Crystal record: BaPbAl4O8 (Pm)

This crystal was derived from BaAl2O4 (Ama2) by replacing 50% of the Ba by Pb in an ordered pattern.

We optimised the atoms and lattice with plane-wave r2SCAN in VASP, keeping the symmetry. For comparison we relaxed it with the hybrid HSE06 (VASP) and PBEsol (VASP).

Computing times, on virtual CPUs of a shared Intel Xeon server
Method | k-points | One run
r2SCAN (VASP) | 3×6×6 | 5.2 min on 2 CPUs
PBEsol (VASP) | 3×6×6 | 4.8 min on 1 CPU
SCAN (VASP) | 3×6×6 | 7.1 min on 2 CPUs
rMGGAC (VASP) | 3×6×6 | 2.2 min on 8 CPUs
M05-2X (VASP) | 2×3×3 | 5.4 min on 12 CPUs
HSE06 (VASP) | 2×3×3 | 6.9 min on 16 CPUs
One run is the wall time to compute the 14-atom cell from scratch, at fixed geometry with those k-points, plus any analysis of its bands, orbitals and charges, which differs between methods. Semilocal runs correct the energies, forces and stresses of HSE06 (VASP) for a coarse k-mesh, and a single run's time leaves them out.

Spin-orbit coupling is left out of the properties listed below, though the crystal holds Pb. The HSE06 k-mesh is coarse, which can put its gap about 0.05 eV off.

Property | Method and value
Band gap (eV) | r2SCAN gives 4.66, HSE06 gives 5.60, PBEsol gives 4.04
Formation energy (eV/atom) | r2SCAN gives −3.075, HSE06 gives −2.911, PBEsol gives −2.836
Volume per atom (Å³) | r2SCAN gives 14.57, HSE06 gives 14.66, PBEsol gives 14.52
Mean static permittivity | PBEsol gives 12.7

In r2SCAN the gap is indirect; the valence edge is mainly O p. M05-2X typically makes a semiconductor's gap 2.1 eV too wide. The hybrid M05-2X in the program VASP disagrees on the band gap, giving 8.60 eV.

At 0 K, PBEsol finds no imaginary vibration at the zone centre. Its r2SCAN energy of mixing from BaAl2O4 and PbAl2O4 in the Ama2 structure is +3 meV/atom.

data_BaPbAl4O8
_symmetry_space_group_name_H-M 'Pm'
_symmetry_Int_Tables_number 6
_cell_length_a 5.132
_cell_length_b 8.604
_cell_length_c 5.284
_cell_angle_alpha 90
_cell_angle_beta 119.01
_cell_angle_gamma 90
loop_
_atom_site_label
_atom_site_fract_x
_atom_site_fract_y
_atom_site_fract_z
O1 0.377 0.2274 0.9908
O2 0.2212 0.5 0.679
O3 0.6134 0 0.4167
O4 0.6367 0.3043 0.6174
O5 0.0122 0.2159 0.3716
Al1 0.315 0.3046 0.6604
Al2 0.6605 0.1946 0.3438
Pb1 0.9692 0.5 0.9371
Ba1 0.002 0 0.999